Relaxed structures: Fe2CoPd

The amount of Cu in Fe2CoPd was varied, by putting it in place of one Co atom in cells of 32 and 16 atoms. In each cell the atoms and the lattice relaxed.

Cu substituting for Co in Fe2CoPd (P4/mmm), 12.5% Cu, spin-polarized, relaxed in PBE:
{"group": "I4/mmm", "cell": {"a": 7.73, "c": 13.659}, "sites": [["Co", "2b", 0, 0, 0.5], ["Co", "4c", 0, 0.5, 0], ["Co", "8h", 0.2471, 0.2471, 0], ["Cu", "2a", 0, 0, 0], ["Fe", "16n", 0, 0.2467, 0.3878], ["Fe", "16n", 0, 0.2568, 0.1134], ["Pd", "4d", 0, 0.5, 0.25], ["Pd", "4e", 0, 0, 0.2457], ["Pd", "8f", 0.25, 0.25, 0.25]]}

Cu substituting for Co in Fe2CoPd (P4/mmm), 25% Cu, spin-polarized, relaxed in PBE:
{"group": "I4/mmm", "cell": {"a": 5.428, "c": 13.856}, "sites": [["Co", "2a", 0, 0, 0], ["Co", "4c", 0, 0.5, 0], ["Cu", "2b", 0, 0, 0.5], ["Fe", "16m", 0.2438, 0.2438, 0.114], ["Pd", "4d", 0, 0.5, 0.25], ["Pd", "4e", 0, 0, 0.2555]]}
